Relaxed structures: Ti3ZnN

Films of Ti3ZnN with (10-10) faces were cut to different thicknesses. Each has the bulk's composition, and bare surfaces. Indices refer to the conventional cell of the ordered crystal (P63/mmc). The in-plane lattice was held at the bulk's, and all atoms relaxed.

Ti3ZnN (P63/mmc), relaxed in PBEsol:
{"group": "P6_3/mmc", "cell": {"a": 5.648, "c": 4.831}, "sites": [["N", "2a", 0, 0, 0], ["Ti", "6h", 0.1675, 0.335, 0.25], ["Zn", "2d", "1/3", "2/3", 0.75]]}

The (10-10) surface of Ti3ZnN (P63/mmc), 4.9 Å film, relaxed in r2SCAN:
10
Lattice="4.8776 0 0 0 5.6827 0 0 0 16.2773" pbc="T T F"
Ti 3.658 2.841 6.514
Zn 3.658 0 6.661
Ti 1.219 1.463 7.263
Ti 1.219 4.22 7.263
N 0 2.841 8.139
N 2.439 2.841 8.139
Ti 3.658 1.463 9.014
Ti 3.658 4.22 9.014
Zn 1.219 0 9.617
Ti 1.219 2.841 9.763

The (10-10) surface of Ti3ZnN (P63/mmc), 4.9 Å film, relaxed in PBEsol:
10
Lattice="4.8308 0 0 0 5.648 0 0 0 16.2773" pbc="T T F"
Ti 3.623 2.824 6.527
Zn 3.623 0 6.669
Ti 1.208 1.449 7.274
Ti 1.208 4.199 7.274
N 0 2.824 8.139
N 2.415 2.824 8.139
Ti 3.623 1.449 9.003
Ti 3.623 4.199 9.003
Zn 1.208 0 9.608
Ti 1.208 2.824 9.75

The (10-10) surface of Ti3ZnN (P63/mmc), 9.8 Å film, relaxed in r2SCAN:
20
Lattice="4.8776 0 0 0 5.6827 0 0 0 21.1686" pbc="T T F"
Ti 3.658 2.841 6.494
Zn 3.658 0 6.587
Ti 1.219 1.448 7.276
Ti 1.219 4.235 7.276
N 2.443 2.841 8.121
N 4.874 2.841 8.121
Ti 3.658 1.419 8.972
Ti 3.658 4.263 8.972
Zn 1.219 0 9.739
Ti 1.219 2.841 9.778
Ti 3.658 0 11.391
Zn 3.658 2.841 11.429
Ti 1.219 1.422 12.196
Ti 1.219 4.261 12.196
N 0.004 0 13.048
N 2.435 0 13.048
Ti 3.658 1.393 13.893
Ti 3.658 4.289 13.893
Zn 1.219 2.841 14.581
Ti 1.219 0 14.675

The (10-10) surface of Ti3ZnN (P63/mmc), 9.8 Å film, relaxed in PBEsol:
20
Lattice="4.8308 0 0 0 5.648 0 0 0 21.1686" pbc="T T F"
Ti 3.623 2.824 6.52
Zn 3.623 0 6.613
Ti 1.208 1.435 7.3
Ti 1.208 4.213 7.3
N 2.42 2.824 8.136
N 4.826 2.824 8.136
Ti 3.623 1.412 8.979
Ti 3.623 4.236 8.979
Zn 1.208 0 9.747
Ti 1.208 2.824 9.779
Ti 3.623 0 11.39
Zn 3.623 2.824 11.422
Ti 1.208 1.412 12.19
Ti 1.208 4.236 12.19
N 0.004 0 13.033
N 2.411 0 13.033
Ti 3.623 1.389 13.868
Ti 3.623 4.259 13.868
Ti 1.208 0 14.648
Zn 1.208 2.824 14.555

The (10-10) surface of Ti3ZnN (P63/mmc), 14.7 Å film, relaxed in r2SCAN:
30
Lattice="4.8776 0 0 0 5.6827 0 0 0 26.0599" pbc="T T F"
Ti 3.658 2.841 6.48
Zn 3.658 0 6.566
Ti 1.219 1.447 7.261
Ti 1.219 4.236 7.261
N 2.441 2.841 8.107
N 4.875 2.841 8.107
Ti 3.658 1.42 8.952
Ti 3.658 4.263 8.952
Zn 1.219 0 9.731
Ti 1.219 2.841 9.763
Ti 3.658 0 11.38
Zn 3.658 2.841 11.396
Ti 1.219 1.429 12.201
Ti 1.219 4.254 12.201
N 0 0 13.03
N 2.439 0 13.03
Ti 3.658 1.429 13.859
Ti 3.658 4.254 13.859
Ti 1.219 0 14.68
Zn 1.219 2.841 14.664
Zn 3.658 0 16.329
Ti 3.658 2.841 16.296
Ti 1.219 1.42 17.108
Ti 1.219 4.263 17.108
N 0.003 2.841 17.953
N 2.436 2.841 17.953
Ti 3.658 1.447 18.799
Ti 3.658 4.236 18.799
Zn 1.219 0 19.493
Ti 1.219 2.841 19.58

The (10-10) surface of Ti3ZnN (P63/mmc), 14.7 Å film, relaxed in PBEsol:
30
Lattice="4.8308 0 0 0 5.648 0 0 0 26.0599" pbc="T T F"
Ti 3.623 2.824 6.52
Zn 3.623 0 6.607
Ti 1.208 1.435 7.299
Ti 1.208 4.213 7.299
N 2.419 2.824 8.136
N 4.827 2.824 8.136
Ti 3.623 1.412 8.975
Ti 3.623 4.236 8.975
Zn 1.208 0 9.752
Ti 1.208 2.824 9.778
Ti 3.623 0 11.39
Zn 3.623 2.824 11.404
Ti 1.208 1.418 12.208
Ti 1.208 4.23 12.208
N 0 0 13.03
N 2.415 0 13.03
Ti 3.623 1.418 13.852
Ti 3.623 4.23 13.852
Ti 1.208 0 14.67
Zn 1.208 2.824 14.655
Zn 3.623 0 16.307
Ti 3.623 2.824 16.282
Ti 1.208 1.412 17.085
Ti 1.208 4.236 17.085
N 0.003 2.824 17.924
N 2.412 2.824 17.924
Ti 3.623 1.435 18.761
Ti 3.623 4.213 18.761
Zn 1.208 0 19.452
Ti 1.208 2.824 19.54

The (10-10) surface of Ti3ZnN (P63/mmc), 19.6 Å film, relaxed in r2SCAN:
40
Lattice="4.8776 0 0 0 5.6827 0 0 0 30.9512" pbc="T T F"
Ti 3.658 2.841 6.466
Zn 3.658 0 6.551
Ti 1.219 1.447 7.246
Ti 1.219 4.236 7.246
N 2.442 2.841 8.092
N 4.875 2.841 8.092
Ti 3.658 1.419 8.938
Ti 3.658 4.264 8.938
Zn 1.219 0 9.716
Ti 1.219 2.841 9.749
Ti 3.658 0 11.364
Zn 3.658 2.841 11.381
Ti 1.219 1.43 12.186
Ti 1.219 4.253 12.186
N 0.001 0 13.015
N 2.438 0 13.015
Ti 3.658 1.427 13.84
Ti 3.658 4.256 13.84
Ti 1.219 0 14.664
Zn 1.219 2.841 14.655
Zn 3.658 0 16.296
Ti 3.658 2.841 16.288
Ti 1.219 1.415 17.111
Ti 1.219 4.268 17.111
N 2.44 2.841 17.936
N 4.877 2.841 17.936
Ti 3.658 1.411 18.765
Ti 3.658 4.271 18.765
Zn 1.219 0 19.57
Ti 1.219 2.841 19.587
Ti 3.658 0 21.202
Zn 3.658 2.841 21.235
Ti 1.219 1.422 22.013
Ti 1.219 4.26 22.013
N 0.003 0 22.859
N 2.436 0 22.859
Ti 3.658 1.394 23.705
Ti 3.658 4.288 23.705
Zn 1.219 2.841 24.4
Ti 1.219 0 24.486

The (10-10) surface of Ti3ZnN (P63/mmc), 19.6 Å film, relaxed in PBEsol:
40
Lattice="4.8308 0 0 0 5.648 0 0 0 30.9512" pbc="T T F"
Ti 3.623 2.824 6.52
Zn 3.623 0 6.608
Ti 1.208 1.435 7.3
Ti 1.208 4.213 7.3
N 2.419 2.824 8.136
N 4.827 2.824 8.136
Ti 3.623 1.411 8.975
Ti 3.623 4.237 8.975
Zn 1.208 0 9.753
Ti 1.208 2.824 9.779
Ti 3.623 0 11.39
Zn 3.623 2.824 11.405
Ti 1.208 1.419 12.207
Ti 1.208 4.228 12.207
N 0.001 0 13.029
N 2.415 0 13.029
Ti 3.623 1.417 13.85
Ti 3.623 4.23 13.85
Ti 1.208 0 14.668
Zn 1.208 2.824 14.66
Zn 3.623 0 16.291
Ti 3.623 2.824 16.284
Ti 1.208 1.406 17.101
Ti 1.208 4.241 17.101
N 2.416 2.824 17.922
N 4.83 2.824 17.922
Ti 3.623 1.405 18.744
Ti 3.623 4.243 18.744
Zn 1.208 0 19.546
Ti 1.208 2.824 19.562
Ti 3.623 0 21.172
Zn 3.623 2.824 21.199
Ti 1.208 1.413 21.976
Ti 1.208 4.235 21.976
N 0.003 0 22.815
N 2.412 0 22.815
Ti 3.623 1.389 23.652
Ti 3.623 4.259 23.652
Zn 1.208 2.824 24.343
Ti 1.208 0 24.431
